Relaxed structures: NdAuAl4Ge2

Biaxial strain was applied to NdAuAl4Ge2 in the (10-10) plane. Positive strain is tensile. Indices refer to the conventional cell of the ordered crystal (R-3m). The atoms and the rest of the lattice relaxed, so that the only stress is the imposed one.

NdAuAl4Ge2 (R-3m), spin-polarized, relaxed in PBE:
{"group": "R-3m", "cell": {"a": 4.249, "c": 31.979}, "sites": [["Al", "6c", 0, 0, 0.082], ["Al", "6c", 0, 0, 0.3072], ["Au", "3a", 0, 0, 0], ["Ge", "6c", 0, 0, 0.2244], ["Nd", "3b", 0, 0, 0.5]]}

NdAuAl4Ge2 (R-3m), -1% biaxial strain in the (10-10) plane, spin-polarized, relaxed in PBE:
{"group": "C2/m", "cell": {"a": 7.407, "b": 4.207, "c": 10.826, "beta": 102.9}, "sites": [["Al", "4i", 0.0815, 0, 0.2475], ["Al", "4i", 0.194, 0.5, 0.0787], ["Au", "2a", 0, 0, 0], ["Ge", "4i", 0.2241, 0, 0.672], ["Nd", "2d", 0, 0.5, 0.5]]}

NdAuAl4Ge2 (R-3m), +2% biaxial strain in the (10-10) plane, other dimensions held, spin-polarized, relaxed in PBE:
{"group": "C2/m", "cell": {"a": 7.36, "b": 4.334, "c": 11.146, "beta": 102.71}, "sites": [["Al", "4i", 0.0827, 0, 0.2436], ["Al", "4i", 0.1909, 0.5, 0.0777], ["Au", "2a", 0, 0, 0], ["Ge", "4i", 0.2251, 0, 0.676], ["Nd", "2d", 0, 0.5, 0.5]]}
